Relaxed structures: CuAl

In CuAl, one Cu atom in 18 was replaced by Li, In or Pb. All runs used one cell of 36 atoms, in which the atoms and the lattice relaxed.

CuAl (P-6m2), relaxed in r2SCAN:
{"group": "P-6m2", "cell": {"a": 2.75, "c": 4.048}, "sites": [["Al", "1b", 0, 0, 0.5], ["Cu", "1c", "1/3", "2/3", 0]]}

Li substituting for Cu in CuAl (P-6m2), 1 in 18, relaxed in r2SCAN:
{"group": "P-6m2", "cell": {"a": 8.254, "c": 8.123}, "sites": [["Al", "6n", 0.2214, 0.4428, 0.248], ["Al", "6n", 0.2241, 0.112, 0.2537], ["Al", "6n", 0.5554, 0.1107, 0.2503], ["Cu", "1b", 0, 0, 0.5], ["Cu", "1c", "1/3", "2/3", 0], ["Cu", "1d", "1/3", "2/3", 0.5], ["Cu", "1e", "2/3", "1/3", 0], ["Cu", "1f", "2/3", "1/3", 0.5], ["Cu", "6l", 0.3347, 0.0028, 0], ["Cu", "6m", 0.0014, 0.3353, 0.5], ["Li", "1a", 0, 0, 0]]}

Li substituting for Cu in CuAl (P-6m2), 1 in 18, relaxed in PBE:
{"group": "P-6m2", "cell": {"a": 8.362, "c": 8.189}, "sites": [["Al", "6n", 0.2214, 0.4428, 0.248], ["Al", "6n", 0.2239, 0.112, 0.2536], ["Al", "6n", 0.5553, 0.1107, 0.2503], ["Cu", "1b", 0, 0, 0.5], ["Cu", "1c", "1/3", "2/3", 0], ["Cu", "1d", "1/3", "2/3", 0.5], ["Cu", "1e", "2/3", "1/3", 0], ["Cu", "1f", "2/3", "1/3", 0.5], ["Cu", "6l", 0.3341, 0.0029, 0], ["Cu", "6m", 0.0016, 0.3353, 0.5], ["Li", "1a", 0, 0, 0]]}

In substituting for Cu in CuAl (P-6m2), 1 in 18, relaxed in r2SCAN:
{"group": "P-6m2", "cell": {"a": 8.34, "c": 8.181}, "sites": [["Al", "6n", 0.2222, 0.4444, 0.2463], ["Al", "6n", 0.2323, 0.1162, 0.2675], ["Al", "6n", 0.556, 0.112, 0.2503], ["Cu", "1b", 0, 0, 0.5], ["Cu", "1c", "1/3", "2/3", 0], ["Cu", "1d", "1/3", "2/3", 0.5], ["Cu", "1e", "2/3", "1/3", 0], ["Cu", "1f", "2/3", "1/3", 0.5], ["Cu", "6l", 0.3412, 0.0052, 0], ["Cu", "6m", 0.0094, 0.3466, 0.5], ["In", "1a", 0, 0, 0]]}

In substituting for Cu in CuAl (P-6m2), 1 in 18, relaxed in PBE:
{"group": "P-6m2", "cell": {"a": 8.474, "c": 8.22}, "sites": [["Al", "6n", 0.2221, 0.4443, 0.2452], ["Al", "6n", 0.2335, 0.1167, 0.2685], ["Al", "6n", 0.5561, 0.1122, 0.2508], ["Cu", "1b", 0, 0, 0.5], ["Cu", "1c", "1/3", "2/3", 0], ["Cu", "1d", "1/3", "2/3", 0.5], ["Cu", "1e", "2/3", "1/3", 0], ["Cu", "1f", "2/3", "1/3", 0.5], ["Cu", "6l", 0.3419, 0.0062, 0], ["Cu", "6m", 0.0121, 0.349, 0.5], ["In", "1a", 0, 0, 0]]}

Pb substituting for Cu in CuAl (P-6m2), 1 in 18, relaxed in r2SCAN:
{"group": "P-6m2", "cell": {"a": 8.382, "c": 8.23}, "sites": [["Al", "6n", 0.2218, 0.4436, 0.2451], ["Al", "6n", 0.2352, 0.1176, 0.2734], ["Al", "6n", 0.5563, 0.1126, 0.2514], ["Cu", "1b", 0, 0, 0.5], ["Cu", "1c", "1/3", "2/3", 0], ["Cu", "1d", "1/3", "2/3", 0.5], ["Cu", "1e", "2/3", "1/3", 0], ["Cu", "1f", "2/3", "1/3", 0.5], ["Cu", "6l", 0.3489, 0.0058, 0], ["Cu", "6m", 0.0135, 0.3515, 0.5], ["Pb", "1a", 0, 0, 0]]}

Pb substituting for Cu in CuAl (P-6m2), 1 in 18, relaxed in PBE:
{"group": "P-6m2", "cell": {"a": 8.54, "c": 8.238}, "sites": [["Al", "6n", 0.2216, 0.4431, 0.2428], ["Al", "6n", 0.2381, 0.119, 0.2756], ["Al", "6n", 0.5565, 0.1129, 0.2528], ["Cu", "1b", 0, 0, 0.5], ["Cu", "1c", "1/3", "2/3", 0], ["Cu", "1d", "1/3", "2/3", 0.5], ["Cu", "1e", "2/3", "1/3", 0], ["Cu", "1f", "2/3", "1/3", 0.5], ["Cu", "6l", 0.3507, 0.0088, 0], ["Cu", "6m", 0.0187, 0.3557, 0.5], ["Pb", "1a", 0, 0, 0]]}
